Computed properties of HfPbSi4N8 (R3m)

This crystal was built from GeSi2N4 (R3m; itself made from Si3N4 by substitution) by replacing Ge by Hf, then replacing 50% of the Hf by Pb in an ordered pattern.

How was it computed?
PBEsol: plane-wave DFT (Quantum ESPRESSO), gave the structure
HSE06@PBE: hybrid DFT (GPAW), at the PBEsol geometry
PET-MAD-S 1.6: machine-learned potential, relaxed for itself

Computing times, on virtual CPUs of a shared server
Method | k-points | One run
PBEsol (Quantum ESPRESSO) | 5×5×5 | 2.8 min on 2 CPUs
HSE06@PBE (GPAW) | 3×3×3 | not given
PET-MAD-S 1.6 | n/a | under 1 s on 1 CPU
One run is the wall time to compute the 14-atom cell from scratch, at fixed geometry with those k-points, plus any analysis of its bands, orbitals and charges, which differs between methods.

Spin-orbit coupling is left out of the properties listed below, though the crystal holds Pb.

Where are the atoms?
{"space_group": "R3m (No. 160, hexagonal axes)", "abc_angstrom": [5.733, 5.733, 15.52], "angles": [90, 90, 120], "sites": [["N", "9b", 0.3292, 0.1646, 0.2796], ["N", "9b", 0.0184, 0.5092, 0.1436], ["N", "3a", 0, 0, 0.6077], ["N", "3a", 0, 0, 0.1511], ["Si", "9b", 0.1685, 0.3371, 0.2086], ["Si", "3a", 0, 0, 0.9723], ["Pb", "3a", 0, 0, 0.3769], ["Hf", "3a", 0, 0, 0.7466]]}

What does the calculation predict?
Band gap (eV): PBEsol gives 0.32, HSE06@PBE gives 1.33
Formation energy (eV/atom): PBEsol gives −0.631, PET-MAD-S 1.6 gives −0.610
Volume per atom (Å³): PBEsol gives 10.52, PET-MAD-S 1.6 gives 10.52
Bulk modulus (GPa): PET-MAD-S 1.6 gives 171

In PBEsol the valence edge is mainly N p. In GPAW, PBEsol gives a formation energy of −0.568 eV/atom.

What is known of its stability?
At 0 K, PET-MAD-S 1.6 finds no imaginary vibration at the zone centre. Its PBEsol energy of mixing from HfSi2N4 and PbSi2N4 in the R3m structure is +48 meV/atom.